Relaxed structures: ScAgGa

In ScAgGa, every Ga atom was replaced by Al, Si or Sn. Each began in the structure of ScAgGa, and the atoms and the lattice relaxed within its symmetry.

ScAgGa (P-6m2), relaxed in optB88-vdW (VASP):
{"group": "P-6m2", "cell": {"a": 4.494, "c": 3.177}, "sites": [["Ag", "1d", "1/3", "2/3", 0.5], ["Ga", "1f", "2/3", "1/3", 0.5], ["Sc", "1a", 0, 0, 0]]}

ScAgGa (P-6m2), relaxed in vdW-DF3-opt1 (Quantum ESPRESSO):
{"group": "P-6m2", "cell": {"a": 4.448, "c": 3.13}, "sites": [["Ag", "1d", "1/3", "2/3", 0.5], ["Ga", "1f", "2/3", "1/3", 0.5], ["Sc", "1a", 0, 0, 0]]}

ScAgGa (P-6m2), relaxed in HSE06 (our DFT code):
{"group": "P-6m2", "cell": {"a": 4.49, "c": 3.198}, "sites": [["Ag", "1d", "1/3", "2/3", 0.5], ["Ga", "1f", "2/3", "1/3", 0.5], ["Sc", "1a", 0, 0, 0]]}

ScAgGa (P-6m2), relaxed in AM05 (SIESTA):
{"group": "P-6m2", "cell": {"a": 4.476, "c": 3.112}, "sites": [["Ag", "1d", "1/3", "2/3", 0.5], ["Ga", "1f", "2/3", "1/3", 0.5], ["Sc", "1a", 0, 0, 0]]}

ScAgAl (P-6m2), relaxed in optB88-vdW (VASP):
{"group": "P-6m2", "cell": {"a": 4.517, "c": 3.206}, "sites": [["Ag", "1d", "1/3", "2/3", 0.5], ["Al", "1f", "2/3", "1/3", 0.5], ["Sc", "1a", 0, 0, 0]]}

ScAgAl (P-6m2), relaxed in vdW-DF3-opt1 (Quantum ESPRESSO):
{"group": "P-6m2", "cell": {"a": 4.482, "c": 3.16}, "sites": [["Ag", "1d", "1/3", "2/3", 0.5], ["Al", "1f", "2/3", "1/3", 0.5], ["Sc", "1a", 0, 0, 0]]}

ScAgAl (P-6m2), relaxed in r2SCAN (our DFT code):
{"group": "P-6m2", "cell": {"a": 4.504, "c": 3.212}, "sites": [["Ag", "1d", "1/3", "2/3", 0.5], ["Al", "1f", "2/3", "1/3", 0.5], ["Sc", "1a", 0, 0, 0]]}

ScAgAl (P-6m2), relaxed in HSE06 (our DFT code):
{"group": "P-6m2", "cell": {"a": 4.524, "c": 3.21}, "sites": [["Ag", "1d", "1/3", "2/3", 0.5], ["Al", "1f", "2/3", "1/3", 0.5], ["Sc", "1a", 0, 0, 0]]}

ScAgAl (P-6m2), relaxed in AM05 (SIESTA):
{"group": "P-6m2", "cell": {"a": 4.516, "c": 3.126}, "sites": [["Ag", "1d", "1/3", "2/3", 0.5], ["Al", "1f", "2/3", "1/3", 0.5], ["Sc", "1a", 0, 0, 0]]}

ScAgSi (P-6m2), relaxed in optB88-vdW (VASP):
{"group": "P-6m2", "cell": {"a": 4.387, "c": 3.168}, "sites": [["Ag", "1d", "1/3", "2/3", 0.5], ["Sc", "1a", 0, 0, 0], ["Si", "1f", "2/3", "1/3", 0.5]]}

ScAgSi (P-6m2), relaxed in vdW-DF3-opt1 (Quantum ESPRESSO):
{"group": "P-6m2", "cell": {"a": 4.349, "c": 3.126}, "sites": [["Ag", "1d", "1/3", "2/3", 0.5], ["Sc", "1a", 0, 0, 0], ["Si", "1f", "2/3", "1/3", 0.5]]}

ScAgSi (P-6m2), relaxed in r2SCAN (our DFT code):
{"group": "P-6m2", "cell": {"a": 4.348, "c": 3.202}, "sites": [["Ag", "1d", "1/3", "2/3", 0.5], ["Sc", "1a", 0, 0, 0], ["Si", "1f", "2/3", "1/3", 0.5]]}

ScAgSi (P-6m2), relaxed in HSE06 (our DFT code):
{"group": "P-6m2", "cell": {"a": 4.349, "c": 3.209}, "sites": [["Ag", "1d", "1/3", "2/3", 0.5], ["Sc", "1a", 0, 0, 0], ["Si", "1f", "2/3", "1/3", 0.5]]}

ScAgSi (P-6m2), relaxed in AM05 (SIESTA):
{"group": "P-6m2", "cell": {"a": 4.362, "c": 3.1}, "sites": [["Ag", "1d", "1/3", "2/3", 0.5], ["Sc", "1a", 0, 0, 0], ["Si", "1f", "2/3", "1/3", 0.5]]}

ScAgSn (P-6m2), relaxed in PBEsol (our DFT code):
{"group": "P-6m2", "cell": {"a": 4.669, "c": 3.217}, "sites": [["Ag", "1d", "1/3", "2/3", 0.5], ["Sc", "1a", 0, 0, 0], ["Sn", "1f", "2/3", "1/3", 0.5]]}

ScAgSn (P-6m2), relaxed in optB88-vdW (VASP):
{"group": "P-6m2", "cell": {"a": 4.735, "c": 3.251}, "sites": [["Ag", "1d", "1/3", "2/3", 0.5], ["Sc", "1a", 0, 0, 0], ["Sn", "1f", "2/3", "1/3", 0.5]]}

ScAgSn (P-6m2), relaxed in vdW-DF3-opt1 (Quantum ESPRESSO):
{"group": "P-6m2", "cell": {"a": 4.678, "c": 3.212}, "sites": [["Ag", "1d", "1/3", "2/3", 0.5], ["Sc", "1a", 0, 0, 0], ["Sn", "1f", "2/3", "1/3", 0.5]]}

ScAgSn (P-6m2), relaxed in HSE06 (our DFT code):
{"group": "P-6m2", "cell": {"a": 4.69, "c": 3.309}, "sites": [["Ag", "1d", "1/3", "2/3", 0.5], ["Sc", "1a", 0, 0, 0], ["Sn", "1f", "2/3", "1/3", 0.5]]}

ScAgSn (P-6m2), relaxed in AM05 (SIESTA):
{"group": "P-6m2", "cell": {"a": 4.701, "c": 3.198}, "sites": [["Ag", "1d", "1/3", "2/3", 0.5], ["Sc", "1a", 0, 0, 0], ["Sn", "1f", "2/3", "1/3", 0.5]]}

ScAgSn (P-6m2), held on the lattice of ScAgGa, relaxed in PBEsol (our DFT code):
{"group": "P-6m2", "cell": {"a": 4.443, "c": 3.14}, "sites": [["Ag", "1d", "1/3", "2/3", 0.5], ["Sc", "1a", 0, 0, 0], ["Sn", "1f", "2/3", "1/3", 0.5]]}

ScAgSn (P-6m2), held on the lattice of ScAgGa, relaxed in optB88-vdW (VASP):
{"group": "P-6m2", "cell": {"a": 4.494, "c": 3.177}, "sites": [["Ag", "1d", "1/3", "2/3", 0.5], ["Sc", "1a", 0, 0, 0], ["Sn", "1f", "2/3", "1/3", 0.5]]}

ScAgSn (P-6m2), held on the lattice of ScAgGa, relaxed in vdW-DF3-opt1 (Quantum ESPRESSO):
{"group": "P-6m2", "cell": {"a": 4.448, "c": 3.13}, "sites": [["Ag", "1d", "1/3", "2/3", 0.5], ["Sc", "1a", 0, 0, 0], ["Sn", "1f", "2/3", "1/3", 0.5]]}

ScAgSn (P-6m2), held on the lattice of ScAgGa, relaxed in r2SCAN (our DFT code):
{"group": "P-6m2", "cell": {"a": 4.461, "c": 3.208}, "sites": [["Ag", "1d", "1/3", "2/3", 0.5], ["Sc", "1a", 0, 0, 0], ["Sn", "1f", "2/3", "1/3", 0.5]]}

ScAgSn (P-6m2), held on the lattice of ScAgGa, relaxed in HSE06 (our DFT code):
{"group": "P-6m2", "cell": {"a": 4.49, "c": 3.198}, "sites": [["Ag", "1d", "1/3", "2/3", 0.5], ["Sc", "1a", 0, 0, 0], ["Sn", "1f", "2/3", "1/3", 0.5]]}

ScAgSn (P-6m2), held on the lattice of ScAgGa, relaxed in AM05 (SIESTA):
{"group": "P-6m2", "cell": {"a": 4.476, "c": 3.112}, "sites": [["Ag", "1d", "1/3", "2/3", 0.5], ["Sc", "1a", 0, 0, 0], ["Sn", "1f", "2/3", "1/3", 0.5]]}
